Relaxed structures: Sr2Ca2Mg2AsP3

Shear strain was applied to Sr2Ca2Mg2AsP3 between [001] and [010]. The strain is the decrease of the right angle between them, in hundredths of a radian. Indices refer to the conventional cell of the ordered crystal (Cm). Only the atoms relaxed in the strained cells.

Sr2Ca2Mg2AsP3 (Cm), relaxed in HSE06 (our DFT code):
{"group": "Cm", "cell": {"a": 16.767, "b": 4.3, "c": 7.008, "beta": 90.13}, "sites": [["As", "2a", 0.1702, 0, 0.9416], ["Ca", "2a", 0.0278, 0, 0.1824], ["Ca", "2a", 0.4697, 0.5, 0.6791], ["Mg", "2a", 0.0935, 0.5, 0.8398], ["Mg", "2a", 0.4044, 0, 0.3415], ["P", "2a", 0.0557, 0.5, 0.4738], ["P", "2a", 0.3324, 0.5, 0.4338], ["P", "2a", 0.4432, 0, 0.9732], ["Sr", "2a", 0.2003, 0, 0.4879], ["Sr", "2a", 0.3028, 0.5, 0.9939]]}

Sr2Ca2Mg2AsP3 (Cm), relaxed in BEEF-vdW (VASP):
{"group": "Cm", "cell": {"a": 16.889, "b": 4.325, "c": 7.035, "beta": 90.15}, "sites": [["As", "2a", 0.3295, 0.5, 0.0564], ["Ca", "2a", 0.0302, 0, 0.3223], ["Ca", "2a", 0.4724, 0.5, 0.8186], ["Mg", "2a", 0.0955, 0.5, 0.658], ["Mg", "2a", 0.407, 0, 0.1602], ["P", "2a", 0.0569, 0.5, 0.0273], ["P", "2a", 0.1676, 0, 0.5649], ["P", "2a", 0.4442, 0, 0.5267], ["Sr", "2a", 0.1966, 0, 0.0064], ["Sr", "2a", 0.2999, 0.5, 0.5123]]}

Sr2Ca2Mg2AsP3 (Cm), +0.75% shear strain between [001] and [010], relaxed in HSE06 (our DFT code):
10
Lattice="0.0163 4.2998 0 7.008 0.026 -0.0018 -0.0134 2.1498 -8.3835" pbc="T T T"
Ca 5.718 2.171 -7.919
P 3.685 4.312 -7.45
Mg 1.122 4.303 -6.816
As 0.403 2.153 -5.53
Sr 3.584 2.162 -5.026
Sr 0.051 4.298 -3.307
P 3.977 4.317 -2.811
Mg 4.619 2.167 -1.604
P 0.194 2.149 -0.952
Ca 2.264 4.309 -0.509

Sr2Ca2Mg2AsP3 (Cm), +0.75% shear strain between [001] and [010], relaxed in PBEsol (our DFT code):
10
Lattice="0.016 4.2757 0 6.8817 0.0258 0 -0.0153 2.1378 -8.3309" pbc="T T T"
Ca 5.615 2.159 -7.883
P 3.633 4.289 -7.397
Mg 1.085 4.279 -6.756
As 0.359 2.141 -5.473
Sr 3.543 2.15 -5.007
Sr 0.081 4.274 -3.274
P 3.873 4.293 -2.816
Mg 4.522 2.155 -1.611
P 0.206 2.137 -0.95
Ca 2.225 4.285 -0.489

Sr2Ca2Mg2AsP3 (Cm), +0.75% shear strain between [001] and [010], relaxed in r2SCAN (our DFT code):
10
Lattice="0.0163 4.3043 0 6.9937 0.026 -0.0026 -0.0124 2.1521 -8.3926" pbc="T T T"
Ca 5.704 2.174 -7.93
P 3.676 4.317 -7.461
Mg 1.116 4.308 -6.822
As 0.4 2.155 -5.542
Sr 3.589 2.164 -5.037
Sr 0.067 4.303 -3.311
P 3.963 4.321 -2.81
Mg 4.606 2.169 -1.605
P 0.191 2.151 -0.949
Ca 2.255 4.314 -0.506

Sr2Ca2Mg2AsP3 (Cm), +0.75% shear strain between [001] and [010], relaxed in BEEF-vdW (VASP):
10
Lattice="0.0164 4.3251 0 7.0361 0.0261 -0.0008 -0.0146 2.1625 -8.4435" pbc="T T T"
Ca 5.747 2.185 -7.978
P 3.702 4.337 -7.502
Mg 1.125 4.329 -6.873
As 0.391 2.166 -5.565
Sr 3.598 2.174 -5.064
Sr 0.052 4.323 -3.321
P 3.984 4.342 -2.831
Mg 4.634 2.181 -1.614
P 0.197 2.161 -0.962
Ca 2.282 4.335 -0.512

Sr2Ca2Mg2AsP3 (Cm), +1.5% shear strain between [001] and [010], relaxed in HSE06 (our DFT code):
10
Lattice="0.0327 4.2998 0 7.008 0.0519 -0.0018 -0.0052 2.1497 -8.3835" pbc="T T T"
Ca 5.726 2.193 -7.919
P 3.701 4.325 -7.45
Mg 1.138 4.307 -6.816
As 0.411 2.157 -5.53
Sr 3.592 2.174 -5.027
Sr 0.067 4.297 -3.307
P 3.993 4.334 -2.811
Mg 4.627 2.184 -1.604
P 0.202 2.148 -0.952
Ca 2.281 4.319 -0.509

Sr2Ca2Mg2AsP3 (Cm), +1.5% shear strain between [001] and [010], relaxed in PBEsol (our DFT code):
10
Lattice="0.0321 4.2757 0 6.8817 0.0516 0 -0.0073 2.1377 -8.3309" pbc="T T T"
Ca 5.623 2.18 -7.883
P 3.648 4.301 -7.397
Mg 1.101 4.282 -6.756
As 0.367 2.144 -5.473
Sr 3.551 2.162 -5.007
Sr 0.097 4.273 -3.273
P 3.889 4.309 -2.816
Mg 4.53 2.171 -1.611
P 0.214 2.136 -0.95
Ca 2.241 4.294 -0.489

Sr2Ca2Mg2AsP3 (Cm), +1.5% shear strain between [001] and [010], relaxed in r2SCAN (our DFT code):
10
Lattice="0.0326 4.3043 0 6.9937 0.052 -0.0026 -0.0043 2.152 -8.3926" pbc="T T T"
Ca 5.712 2.195 -7.93
P 3.692 4.329 -7.46
Mg 1.132 4.312 -6.822
As 0.408 2.159 -5.542
Sr 3.597 2.176 -5.037
Sr 0.084 4.302 -3.311
P 3.98 4.338 -2.81
Mg 4.614 2.186 -1.605
P 0.199 2.15 -0.949
Ca 2.272 4.323 -0.506

Sr2Ca2Mg2AsP3 (Cm), +1.5% shear strain between [001] and [010], relaxed in BEEF-vdW (VASP):
10
Lattice="0.0328 4.3251 0 7.0361 0.0522 -0.0008 -0.0064 2.1624 -8.4435" pbc="T T T"
Ca 5.755 2.207 -7.978
P 3.718 4.35 -7.502
Mg 1.141 4.333 -6.873
As 0.399 2.169 -5.565
Sr 3.607 2.186 -5.065
Sr 0.068 4.321 -3.321
P 4 4.36 -2.831
Mg 4.642 2.198 -1.614
P 0.205 2.16 -0.962
Ca 2.299 4.345 -0.512

Sr2Ca2Mg2AsP3 (Cm), +2.25% shear strain between [001] and [010], relaxed in HSE06 (our DFT code):
10
Lattice="0.049 4.2998 0 7.008 0.0779 -0.0018 0.003 2.1496 -8.3835" pbc="T T T"
Ca 5.734 2.214 -7.919
P 3.717 4.337 -7.45
Mg 1.154 4.311 -6.816
As 0.419 2.16 -5.53
Sr 3.601 2.186 -5.027
Sr 0.084 4.295 -3.307
P 4.01 4.351 -2.811
Mg 4.635 2.201 -1.604
P 0.209 2.147 -0.952
Ca 2.297 4.328 -0.509

Sr2Ca2Mg2AsP3 (Cm), +2.25% shear strain between [001] and [010], relaxed in PBEsol (our DFT code):
10
Lattice="0.0481 4.2757 0 6.8817 0.0774 0 0.0007 2.1376 -8.3309" pbc="T T T"
Ca 5.632 2.202 -7.883
P 3.664 4.314 -7.397
Mg 1.117 4.286 -6.756
As 0.375 2.148 -5.473
Sr 3.559 2.175 -5.007
Sr 0.113 4.272 -3.273
P 3.905 4.326 -2.816
Mg 4.538 2.188 -1.611
P 0.221 2.136 -0.95
Ca 2.258 4.303 -0.489

Sr2Ca2Mg2AsP3 (Cm), +2.25% shear strain between [001] and [010], relaxed in r2SCAN (our DFT code):
10
Lattice="0.0489 4.3043 0 6.9937 0.0779 -0.0026 0.0039 2.1519 -8.3926" pbc="T T T"
Ca 5.721 2.217 -7.93
P 3.708 4.342 -7.46
Mg 1.149 4.315 -6.822
As 0.416 2.162 -5.542
Sr 3.606 2.188 -5.037
Sr 0.1 4.3 -3.31
P 3.996 4.355 -2.811
Mg 4.622 2.204 -1.605
P 0.206 2.149 -0.949
Ca 2.289 4.333 -0.506

Sr2Ca2Mg2AsP3 (Cm), +2.25% shear strain between [001] and [010], relaxed in BEEF-vdW (VASP):
10
Lattice="0.0492 4.3251 0 7.0361 0.0783 -0.0008 0.0018 2.1623 -8.4435" pbc="T T T"
Ca 5.764 2.229 -7.978
P 3.734 4.363 -7.502
Mg 1.158 4.336 -6.873
As 0.407 2.172 -5.565
Sr 3.615 2.198 -5.065
Sr 0.085 4.32 -3.321
P 4.017 4.377 -2.831
Mg 4.65 2.215 -1.614
P 0.213 2.159 -0.962
Ca 2.316 4.355 -0.512
